Relaxed structures: HfZrTiN3

Films of HfZrTiN3 with (010) faces were cut to different thicknesses. Each has the bulk's composition, and bare surfaces. Indices refer to the conventional cell of the ordered crystal (Imm2). The in-plane lattice was held at the bulk's, and all atoms relaxed.

The (010) surface of HfZrTiN3 (Imm2), 4.5 Å film, relaxed in PBE:
12
Lattice="9.4968 0 0 0 3.1687 0 0 0 15.2432" pbc="T T F"
N 4.702 1.584 6.396
Hf 3.132 0 6.532
Zr 6.359 0 6.503
N 1.531 1.584 6.543
N 8.013 1.584 6.569
Ti 0.004 0 6.722
Ti 4.752 1.584 8.521
N 3.265 0 8.674
N 6.28 0 8.701
Zr 1.61 1.584 8.74
Hf 7.881 1.584 8.711
N 9.451 0 8.848
